Relaxed structures: LiAg2

Films of LiAg2 with (0001) faces were cut to different thicknesses. Each has the bulk's composition, and bare surfaces. Indices refer to the conventional cell of the ordered crystal (P-3m1). On the cubic axes of the simpler crystal in which Li and Ag aren't told apart, (0001) is of the type {111}. The in-plane lattice was held at the bulk's, and all atoms relaxed.

LiAg2 (P-3m1), relaxed in PBE (VASP):
{"group": "P-3m1", "cell": {"a": 2.925, "c": 6.858}, "sites": [["Ag", "2d", "1/3", "2/3", 0.8213], ["Li", "1b", 0, 0, 0.5]]}

The (0001) surface of LiAg2 (P-3m1), 13.6 Å film, relaxed in PBE (VASP):
6
Lattice="2.9248 0 0 -1.4624 2.5329 0 0 0 24.1732" pbc="T T F"
Ag 0 1.689 6.503
Li 0 0 8.668
Ag 1.462 0.844 10.853
Ag 0 1.689 13.321
Li 0 0 15.505
Ag 1.462 0.844 17.67

The (0001) surface of LiAg2 (P-3m1), 20.4 Å film, relaxed in PBE (VASP):
9
Lattice="2.9248 0 0 -1.4624 2.5329 0 0 0 30.9741" pbc="T T F"
Ag 0 1.689 6.467
Li 0 0 8.627
Ag 1.462 0.844 10.813
Ag 0 1.689 13.268
Li 0 0 15.487
Ag 1.462 0.844 17.706
Ag 0 1.689 20.161
Li 0 0 22.347
Ag 1.462 0.844 24.508
